Trigonal HfZrVS6 from first principles

The starting structure is that of HfS2 (P-3m1), with 1/3 of the Hf replaced by Zr and 1/3 of the Hf replaced by V in one ordered arrangement.

How was it computed?
Structure relaxed by r2SCAN+D3(BJ) in the program VASP. Also run on that structure: the hybrid sX-LDA (VASP). Relaxed separately: rev-vdW-DF2 (VASP).

Computing times, on virtual CPUs of a shared Intel Xeon server
Method | k-points | One run
r2SCAN+D3(BJ) (VASP) | 6×6×6 | not given
r2SCAN+D3(BJ) (GPAW) | 6×6×6 | 3.8 min on 8 CPUs
rev-vdW-DF2 (VASP) | 6×6×6 | not given
r2SCAN+rVV10 (VASP) | 6×6×6 | not given
rMGGAC (VASP) | 6×6×6 | not given
sX-LDA (VASP) | 3×3×3 | not given
PBEsol+DMFT (w2dynamics) | 6×6×6 | not given
One run is the wall time to compute the 9-atom cell from scratch, at fixed geometry with those k-points, plus any analysis of its bands, orbitals and charges, which differs between methods. DMFT's k-points and times are for primitive cells, which can have fewer atoms, and one run covers its bands and all the iterations of its loop.

r2SCAN+D3(BJ) tends to overstate a metal's moments. The formation energy's elemental references include the S8 molecule. sX-LDA is the LDA with full exact exchange under Thomas-Fermi (exponential) screening. This is VASP's form of it, with one range for all crystals, so its errors needn't be those of other published forms. The density of states is a broadened average over interpolated bands, and can be 20% or more from the value at the Fermi level itself. The spins were started parallel, and another order may lie lower.

Where are the atoms?
data_HfZrVS6
_symmetry_space_group_name_H-M 'P312'
_symmetry_Int_Tables_number 149
_cell_length_a 6.116
_cell_length_b 6.116
_cell_length_c 5.755
_cell_angle_alpha 90
_cell_angle_beta 90
_cell_angle_gamma 120
loop_
_atom_site_label
_atom_site_fract_x
_atom_site_fract_y
_atom_site_fract_z
S1 0.3478 0.018 0.2481
V1 0.6667 0.3333 0
Zr1 0.3333 0.6667 0
Hf1 0 0 0

What does the calculation predict?
Property | r2SCAN+D3(BJ) | sX-LDA | rev-vdW-DF2
Formation energy (eV/atom) | −1.547 | n/a | −1.421
Spin moment per atom (μB) | 0.11 | 0.22 | 0.11
Volume per atom (Å³) | 20.71 | n/a | 20.40
Density of states at E_F (states/eV per atom) | 0.51 | n/a | 0.51

It has no band gap in r2SCAN+D3(BJ), and the states at the Fermi level are mainly V d and S p. In GPAW, r2SCAN+D3(BJ) gives a density of states at E_F of 0.37 states/eV per atom. The hybrid HSE06+D3(BJ) in the program VASP has no result, as it failed a test of convergence. Dynamical mean-field theory (PBEsol+DMFT in w2dynamics; U = 4.9 eV and J = 0.64 eV on V d; a static U of 3 eV on S p) describes the paramagnet at 600 K. Such results depend on U and J, and some true Mott insulators stay metals. The paramagnet is a metal whose quasiparticles are damped, so its mass enhancement is rough. It has a mass enhancement of 1.9 and unscreened d moments of up to 1.1 μB.